Relaxed structures: Nb4VN5

In Nb4VN5, one N atom in 20 (site 2 of 3) was replaced by H, C or O. All runs used one cell of 40 atoms, in which the atoms and the lattice relaxed.

Nb4VN5 (P-6m2), relaxed in r2SCAN+D3(BJ):
{"group": "P-6m2", "cell": {"a": 2.906, "c": 14.098}, "sites": [["N", "1a", 0, 0, 0], ["N", "2g", 0, 0, 0.2041], ["N", "2g", 0, 0, 0.4086], ["Nb", "2i", "2/3", "1/3", 0.1021], ["Nb", "2i", "2/3", "1/3", 0.3065], ["V", "1f", "2/3", "1/3", 0.5]]}

Nb4VN5 (P-6m2), relaxed in HSE06:
{"group": "P-6m2", "cell": {"a": 2.898, "c": 14.054}, "sites": [["N", "1a", 0, 0, 0], ["N", "2g", 0, 0, 0.2041], ["N", "2g", 0, 0, 0.4088], ["Nb", "2h", "1/3", "2/3", 0.1021], ["Nb", "2h", "1/3", "2/3", 0.3065], ["V", "1d", "1/3", "2/3", 0.5]]}

Nb4VN5 (P-6m2), relaxed in HSE03:
{"group": "P-6m2", "cell": {"a": 2.9, "c": 14.059}, "sites": [["N", "1a", 0, 0, 0], ["N", "2g", 0, 0, 0.2041], ["N", "2g", 0, 0, 0.4088], ["Nb", "2h", "1/3", "2/3", 0.1021], ["Nb", "2h", "1/3", "2/3", 0.3065], ["V", "1d", "1/3", "2/3", 0.5]]}

H substituting for N (site 2 of 3) in Nb4VN5 (P-6m2), 1 in 20, relaxed in r2SCAN:
{"group": "P-6m2", "cell": {"a": 5.821, "c": 14.228}, "sites": [["H", "1a", 0, 0, 0], ["N", "2g", 0, 0, 0.2062], ["N", "2g", 0, 0, 0.4092], ["N", "3j", 0.0011, 0.5005, 0], ["N", "6n", 0.0001, 0.5, 0.4088], ["N", "6n", 0.0006, 0.5003, 0.2049], ["Nb", "2i", "2/3", "1/3", 0.102], ["Nb", "2i", "2/3", "1/3", 0.3076], ["Nb", "6n", 0.1664, 0.3328, 0.3075], ["Nb", "6n", 0.1668, 0.3336, 0.1048], ["V", "1f", "2/3", "1/3", 0.5], ["V", "3k", 0.1667, 0.3333, 0.5]]}

H substituting for N (site 2 of 3) in Nb4VN5 (P-6m2), 1 in 20, relaxed in PBEsol:
{"group": "P-6m2", "cell": {"a": 5.785, "c": 14.124}, "sites": [["H", "1a", 0, 0, 0], ["N", "2g", 0, 0, 0.2052], ["N", "2g", 0, 0, 0.4092], ["N", "3j", 0.0003, 0.5002, 0], ["N", "6n", 0.0003, 0.5001, 0.4088], ["N", "6n", 0.0006, 0.5003, 0.205], ["Nb", "2i", "2/3", "1/3", 0.1021], ["Nb", "2i", "2/3", "1/3", 0.3074], ["Nb", "6n", 0.1664, 0.3329, 0.3072], ["Nb", "6n", 0.167, 0.3341, 0.104], ["V", "1f", "2/3", "1/3", 0.5], ["V", "3k", 0.1667, 0.3334, 0.5]]}

H substituting for N (site 2 of 3) in Nb4VN5 (P-6m2), 1 in 20, relaxed in r2SCAN+D3(BJ):
{"group": "P-6m2", "cell": {"a": 5.798, "c": 14.181}, "sites": [["H", "1a", 0, 0, 0], ["N", "2g", 0, 0, 0.2061], ["N", "2g", 0, 0, 0.4093], ["N", "3j", 0.001, 0.5005, 0], ["N", "6n", 0.0001, 0.5, 0.4089], ["N", "6n", 0.0006, 0.5003, 0.2049], ["Nb", "2i", "2/3", "1/3", 0.1021], ["Nb", "2i", "2/3", "1/3", 0.3076], ["Nb", "6n", 0.1664, 0.3328, 0.3075], ["Nb", "6n", 0.1667, 0.3334, 0.1046], ["V", "1f", "2/3", "1/3", 0.5], ["V", "3k", 0.1667, 0.3334, 0.5]]}

H substituting for N (site 2 of 3) in Nb4VN5 (P-6m2), 1 in 20, relaxed in HSE06:
{"group": "P-6m2", "cell": {"a": 5.782, "c": 14.139}, "sites": [["H", "1a", 0, 0, 0], ["N", "2g", 0, 0, 0.2066], ["N", "2g", 0, 0, 0.4095], ["N", "3j", 0.0019, 0.5009, 0], ["N", "6n", 0.0001, 0.5, 0.409], ["N", "6n", 0.0009, 0.5005, 0.2049], ["Nb", "2i", "2/3", "1/3", 0.1021], ["Nb", "2i", "2/3", "1/3", 0.3077], ["Nb", "6n", 0.1664, 0.3327, 0.3076], ["Nb", "6n", 0.1666, 0.3332, 0.1052], ["V", "1f", "2/3", "1/3", 0.5], ["V", "3k", 0.1668, 0.3336, 0.5]]}

H substituting for N (site 2 of 3) in Nb4VN5 (P-6m2), 1 in 20, relaxed in HSE03:
{"group": "P-6m2", "cell": {"a": 5.786, "c": 14.144}, "sites": [["H", "1a", 0, 0, 0], ["N", "2g", 0, 0, 0.2065], ["N", "2g", 0, 0, 0.4095], ["N", "3j", 0.0017, 0.5009, 0], ["N", "6n", 0.0001, 0.5, 0.409], ["N", "6n", 0.0009, 0.5004, 0.2049], ["Nb", "2i", "2/3", "1/3", 0.1021], ["Nb", "2i", "2/3", "1/3", 0.3077], ["Nb", "6n", 0.1664, 0.3327, 0.3076], ["Nb", "6n", 0.1666, 0.3333, 0.1051], ["V", "1f", "2/3", "1/3", 0.5], ["V", "3k", 0.1668, 0.3335, 0.5]]}

C substituting for N (site 2 of 3) in Nb4VN5 (P-6m2), 1 in 20, relaxed in r2SCAN:
{"group": "P-6m2", "cell": {"a": 5.845, "c": 14.13}, "sites": [["C", "1a", 0, 0, 0], ["N", "2g", 0, 0, 0.2045], ["N", "2g", 0, 0, 0.4085], ["N", "3j", 0.0003, 0.5001, 0], ["N", "6n", 0.0001, 0.5, 0.4085], ["N", "6n", 0.5008, 0.0016, 0.2049], ["Nb", "2i", "2/3", "1/3", 0.102], ["Nb", "2i", "2/3", "1/3", 0.3064], ["Nb", "6n", 0.1666, 0.3331, 0.1017], ["Nb", "6n", 0.1667, 0.3333, 0.3063], ["V", "1f", "2/3", "1/3", 0.5], ["V", "3k", 0.1667, 0.3334, 0.5]]}

C substituting for N (site 2 of 3) in Nb4VN5 (P-6m2), 1 in 20, relaxed in PBEsol:
{"group": "P-6m2", "cell": {"a": 5.808, "c": 14.04}, "sites": [["C", "1a", 0, 0, 0], ["N", "2g", 0, 0, 0.2044], ["N", "2g", 0, 0, 0.4085], ["N", "3j", 0.0002, 0.5001, 0], ["N", "6n", 0.0002, 0.5001, 0.4085], ["N", "6n", 0.5008, 0.0015, 0.2047], ["Nb", "2i", "2/3", "1/3", 0.102], ["Nb", "2i", "2/3", "1/3", 0.3064], ["Nb", "6n", 0.1667, 0.3333, 0.3063], ["Nb", "6n", 0.1667, 0.3333, 0.1018], ["V", "1f", "2/3", "1/3", 0.5], ["V", "3k", 0.1667, 0.3334, 0.5]]}

C substituting for N (site 2 of 3) in Nb4VN5 (P-6m2), 1 in 20, relaxed in r2SCAN+D3(BJ):
{"group": "P-6m2", "cell": {"a": 5.822, "c": 14.085}, "sites": [["C", "1a", 0, 0, 0], ["N", "2g", 0, 0, 0.2045], ["N", "2g", 0, 0, 0.4086], ["N", "3j", 0.0003, 0.5001, 0], ["N", "6n", 0.0001, 0.5001, 0.4087], ["N", "6n", 0.5008, 0.0016, 0.2049], ["Nb", "2i", "2/3", "1/3", 0.1021], ["Nb", "2i", "2/3", "1/3", 0.3064], ["Nb", "6n", 0.1666, 0.3332, 0.1018], ["Nb", "6n", 0.1667, 0.3333, 0.3064], ["V", "1f", "2/3", "1/3", 0.5], ["V", "3k", 0.1667, 0.3334, 0.5]]}

C substituting for N (site 2 of 3) in Nb4VN5 (P-6m2), 1 in 20, relaxed in HSE06:
{"group": "P-6m2", "cell": {"a": 5.807, "c": 14.043}, "sites": [["C", "1a", 0, 0, 0], ["N", "2g", 0, 0, 0.2046], ["N", "2g", 0, 0, 0.4088], ["N", "3j", 0.0002, 0.5001, 0], ["N", "6n", 0, 0.5, 0.4089], ["N", "6n", 0.5008, 0.0017, 0.205], ["Nb", "2i", "2/3", "1/3", 0.1021], ["Nb", "2i", "2/3", "1/3", 0.3064], ["Nb", "6n", 0.1666, 0.3332, 0.1018], ["Nb", "6n", 0.1666, 0.3333, 0.3064], ["V", "1f", "2/3", "1/3", 0.5], ["V", "3k", 0.1667, 0.3334, 0.5]]}

C substituting for N (site 2 of 3) in Nb4VN5 (P-6m2), 1 in 20, relaxed in HSE03:
{"group": "P-6m2", "cell": {"a": 5.81, "c": 14.046}, "sites": [["C", "1a", 0, 0, 0], ["N", "2g", 0, 0, 0.2046], ["N", "2g", 0, 0, 0.4088], ["N", "3j", 0.0002, 0.5001, 0], ["N", "6n", 0.0001, 0.5, 0.4088], ["N", "6n", 0.5008, 0.0016, 0.2049], ["Nb", "2i", "2/3", "1/3", 0.1021], ["Nb", "2i", "2/3", "1/3", 0.3064], ["Nb", "6n", 0.1666, 0.3332, 0.1018], ["Nb", "6n", 0.1666, 0.3333, 0.3064], ["V", "1f", "2/3", "1/3", 0.5], ["V", "3k", 0.1667, 0.3334, 0.5]]}

O substituting for N (site 2 of 3) in Nb4VN5 (P-6m2), 1 in 20, relaxed in r2SCAN:
{"group": "P-6m2", "cell": {"a": 5.833, "c": 14.167}, "sites": [["N", "2g", 0, 0, 0.2035], ["N", "2g", 0, 0, 0.4084], ["N", "3j", 0.0005, 0.5003, 0], ["N", "6n", 0.001, 0.5005, 0.2036], ["N", "6n", 0.5, 0.0001, 0.4083], ["Nb", "2i", "2/3", "1/3", 0.1022], ["Nb", "2i", "2/3", "1/3", 0.307], ["Nb", "6n", 0.1666, 0.3332, 0.307], ["Nb", "6n", 0.168, 0.336, 0.1034], ["O", "1a", 0, 0, 0], ["V", "1f", "2/3", "1/3", 0.5], ["V", "3k", 0.1667, 0.3333, 0.5]]}

O substituting for N (site 2 of 3) in Nb4VN5 (P-6m2), 1 in 20, relaxed in PBEsol:
{"group": "P-6m2", "cell": {"a": 5.797, "c": 14.076}, "sites": [["N", "2g", 0, 0, 0.2036], ["N", "2g", 0, 0, 0.4085], ["N", "3j", 0.0005, 0.5002, 0], ["N", "6n", 0.001, 0.5005, 0.2037], ["N", "6n", 0.5, 0.0001, 0.4084], ["Nb", "2i", "2/3", "1/3", 0.1022], ["Nb", "2i", "2/3", "1/3", 0.3069], ["Nb", "6n", 0.1666, 0.3332, 0.3069], ["Nb", "6n", 0.1679, 0.3358, 0.1032], ["O", "1a", 0, 0, 0], ["V", "1f", "2/3", "1/3", 0.5], ["V", "3k", 0.1667, 0.3333, 0.5]]}

O substituting for N (site 2 of 3) in Nb4VN5 (P-6m2), 1 in 20, relaxed in r2SCAN+D3(BJ):
{"group": "P-6m2", "cell": {"a": 5.81, "c": 14.123}, "sites": [["N", "2g", 0, 0, 0.2036], ["N", "2g", 0, 0, 0.4085], ["N", "3j", 0.0005, 0.5002, 0], ["N", "6n", 0.001, 0.5005, 0.2036], ["N", "6n", 0.5, 0.0001, 0.4085], ["Nb", "2i", "2/3", "1/3", 0.1022], ["Nb", "2i", "2/3", "1/3", 0.307], ["Nb", "6n", 0.1666, 0.3332, 0.307], ["Nb", "6n", 0.1679, 0.3359, 0.1034], ["O", "1a", 0, 0, 0], ["V", "1f", "2/3", "1/3", 0.5], ["V", "3k", 0.1667, 0.3333, 0.5]]}

O substituting for N (site 2 of 3) in Nb4VN5 (P-6m2), 1 in 20, relaxed in HSE06:
{"group": "P-6m2", "cell": {"a": 5.795, "c": 14.073}, "sites": [["N", "2g", 0, 0, 0.2035], ["N", "2g", 0, 0, 0.4086], ["N", "3j", 0.0006, 0.5003, 0], ["N", "6n", 0.0011, 0.5005, 0.2036], ["N", "6n", 0.5, 0.0001, 0.4085], ["Nb", "2i", "2/3", "1/3", 0.1022], ["Nb", "2i", "2/3", "1/3", 0.307], ["Nb", "6n", 0.1666, 0.3332, 0.307], ["Nb", "6n", 0.168, 0.3359, 0.1034], ["O", "1a", 0, 0, 0], ["V", "1f", "2/3", "1/3", 0.5], ["V", "3k", 0.1667, 0.3333, 0.5]]}

O substituting for N (site 2 of 3) in Nb4VN5 (P-6m2), 1 in 20, relaxed in HSE03:
{"group": "P-6m2", "cell": {"a": 5.799, "c": 14.078}, "sites": [["N", "2g", 0, 0, 0.2035], ["N", "2g", 0, 0, 0.4086], ["N", "3j", 0.0006, 0.5003, 0], ["N", "6n", 0.001, 0.5005, 0.2036], ["N", "6n", 0.5, 0.0001, 0.4085], ["Nb", "2i", "2/3", "1/3", 0.1022], ["Nb", "2i", "2/3", "1/3", 0.307], ["Nb", "6n", 0.1666, 0.3332, 0.307], ["Nb", "6n", 0.168, 0.3359, 0.1034], ["O", "1a", 0, 0, 0], ["V", "1f", "2/3", "1/3", 0.5], ["V", "3k", 0.1667, 0.3333, 0.5]]}
